Relaxed structures: GdCoPbSi2

The Pb and Si atoms of GdCoPbSi2 were arranged in different patterns on the sites that they share. All patterns used one cell of 10 atoms with 6 of these sites, and the atoms and the lattice relaxed.

GdCoPbSi2 (C2), spin-polarized, relaxed in PBEsol:
{"group": "C2", "cell": {"a": 6.121, "b": 10.008, "c": 4.063, "beta": 131.57}, "sites": [["Co", "2a", 0, 0.3417, 0], ["Gd", "2a", 0, 0.0101, 0], ["Pb", "2b", 0, 0.7447, 0.5], ["Si", "2a", 0, 0.556, 0], ["Si", "2b", 0, 0.2428, 0.5]]}
